Relaxed structures: TiNbC

In TiNbC, every Ti atom was replaced by V or Hf. Each began in the structure of TiNbC, and the atoms and the lattice relaxed within its symmetry.

TiNbC (R3m), relaxed in SOGGA (VASP):
{"group": "R3m", "cell": {"a": 3.086, "c": 14.462}, "sites": [["C", "3a", 0, 0, 0.5027], ["Nb", "3a", 0, 0, 0.7518], ["Ti", "3a", 0, 0, 0.2455]]}

TiNbC (R3m), relaxed in optB88-vdW (VASP):
{"group": "R3m", "cell": {"a": 3.128, "c": 14.603}, "sites": [["C", "3a", 0, 0, 0.5037], ["Nb", "3a", 0, 0, 0.7509], ["Ti", "3a", 0, 0, 0.2454]]}

TiNbC (R3m), relaxed in SCAN (VASP):
{"group": "R3m", "cell": {"a": 3.12, "c": 14.636}, "sites": [["C", "3a", 0, 0, 0.5034], ["Nb", "3a", 0, 0, 0.7515], ["Ti", "3a", 0, 0, 0.2451]]}

TiNbC (R3m), relaxed in HSE06 (our DFT code):
{"group": "R3m", "cell": {"a": 3.098, "c": 14.585}, "sites": [["C", "3a", 0, 0, 0.4967], ["Nb", "3a", 0, 0, 0.2475], ["Ti", "3a", 0, 0, 0.7558]]}

TiNbC (R3m), relaxed in HISS+SOC (our DFT code):
{"group": "R3m", "cell": {"a": 3.088, "c": 14.57}, "sites": [["C", "3a", 0, 0, 0.5037], ["Nb", "3a", 0, 0, 0.7525], ["Ti", "3a", 0, 0, 0.2438]]}

VNbC (R3m), unstable to distortion according to a learned potential, relaxed in PBEsol (our DFT code):
{"group": "R3m", "cell": {"a": 3.038, "c": 13.918}, "sites": [["C", "3a", 0, 0, 0.5072], ["Nb", "3a", 0, 0, 0.7489], ["V", "3a", 0, 0, 0.2439]]}

VNbC (R3m), unstable to distortion according to a learned potential, relaxed in SOGGA (VASP):
{"group": "R3m", "cell": {"a": 3.03, "c": 13.898}, "sites": [["C", "3a", 0, 0, 0.4931], ["Nb", "3a", 0, 0, 0.251], ["V", "3a", 0, 0, 0.7559]]}

VNbC (R3m), unstable to distortion according to a learned potential, relaxed in optB88-vdW (VASP):
{"group": "R3m", "cell": {"a": 3.074, "c": 14.05}, "sites": [["C", "3a", 0, 0, 0.508], ["Nb", "3a", 0, 0, 0.7479], ["V", "3a", 0, 0, 0.2441]]}

VNbC (R3m), unstable to distortion according to a learned potential, relaxed in SCAN (VASP):
{"group": "R3m", "cell": {"a": 3.057, "c": 14.068}, "sites": [["C", "3a", 0, 0, 0.508], ["Nb", "3a", 0, 0, 0.7482], ["V", "3a", 0, 0, 0.2437]]}

VNbC (R3m), unstable to distortion according to a learned potential, relaxed in HSE06 (our DFT code):
{"group": "R3m", "cell": {"a": 3.048, "c": 13.878}, "sites": [["C", "3a", 0, 0, 0.5079], ["Nb", "3a", 0, 0, 0.7494], ["V", "3a", 0, 0, 0.2426]]}

VNbC (R3m), unstable to distortion according to a learned potential, relaxed in HISS+SOC (our DFT code):
{"group": "R3m", "cell": {"a": 3.017, "c": 14.043}, "sites": [["C", "3a", 0, 0, 0.5083], ["Nb", "3a", 0, 0, 0.7487], ["V", "3a", 0, 0, 0.243]]}

HfNbC (R3m), relaxed in SOGGA (VASP):
{"group": "R3m", "cell": {"a": 3.179, "c": 15.134}, "sites": [["C", "3a", 0, 0, 0.5031], ["Hf", "3a", 0, 0, 0.7514], ["Nb", "3a", 0, 0, 0.2456]]}

HfNbC (R3m), relaxed in optB88-vdW (VASP):
{"group": "R3m", "cell": {"a": 3.221, "c": 15.293}, "sites": [["C", "3a", 0, 0, 0.5024], ["Hf", "3a", 0, 0, 0.7512], ["Nb", "3a", 0, 0, 0.2463]]}

HfNbC (R3m), relaxed in SCAN (VASP):
{"group": "R3m", "cell": {"a": 3.207, "c": 15.236}, "sites": [["C", "3a", 0, 0, 0.5017], ["Hf", "3a", 0, 0, 0.7523], ["Nb", "3a", 0, 0, 0.246]]}

HfNbC (R3m), relaxed in HSE06 (our DFT code):
{"group": "R3m", "cell": {"a": 3.205, "c": 15.276}, "sites": [["C", "3a", 0, 0, 0.5036], ["Hf", "3a", 0, 0, 0.7519], ["Nb", "3a", 0, 0, 0.2445]]}

HfNbC (R3m), relaxed in HISS+SOC (our DFT code):
{"group": "R3m", "cell": {"a": 3.197, "c": 15.254}, "sites": [["C", "3a", 0, 0, 0.4965], ["Hf", "3a", 0, 0, 0.2479], ["Nb", "3a", 0, 0, 0.7556]]}

HfNbC (R3m), held on the lattice of TiNbC, relaxed in r2SCAN (our DFT code):
{"group": "R3m", "cell": {"a": 3.114, "c": 14.653}, "sites": [["C", "3a", 0, 0, 0.5029], ["Hf", "3a", 0, 0, 0.7491], ["Nb", "3a", 0, 0, 0.248]]}

HfNbC (R3m), held on the lattice of TiNbC, relaxed in SOGGA (VASP):
{"group": "R3m", "cell": {"a": 3.086, "c": 14.461}, "sites": [["C", "3a", 0, 0, 0.497], ["Hf", "3a", 0, 0, 0.2512], ["Nb", "3a", 0, 0, 0.7517]]}

HfNbC (R3m), held on the lattice of TiNbC, relaxed in optB88-vdW (VASP):
{"group": "R3m", "cell": {"a": 3.128, "c": 14.604}, "sites": [["C", "3a", 0, 0, 0.5023], ["Hf", "3a", 0, 0, 0.7487], ["Nb", "3a", 0, 0, 0.249]]}

HfNbC (R3m), held on the lattice of TiNbC, relaxed in SCAN (VASP):
{"group": "R3m", "cell": {"a": 3.12, "c": 14.636}, "sites": [["C", "3a", 0, 0, 0.5016], ["Hf", "3a", 0, 0, 0.7498], ["Nb", "3a", 0, 0, 0.2485]]}

HfNbC (R3m), held on the lattice of TiNbC, relaxed in HSE06 (our DFT code):
{"group": "R3m", "cell": {"a": 3.098, "c": 14.585}, "sites": [["C", "3a", 0, 0, 0.5033], ["Hf", "3a", 0, 0, 0.7492], ["Nb", "3a", 0, 0, 0.2474]]}

HfNbC (R3m), held on the lattice of TiNbC, relaxed in HISS+SOC (our DFT code):
{"group": "R3m", "cell": {"a": 3.088, "c": 14.569}, "sites": [["C", "3a", 0, 0, 0.5032], ["Hf", "3a", 0, 0, 0.7494], ["Nb", "3a", 0, 0, 0.2473]]}
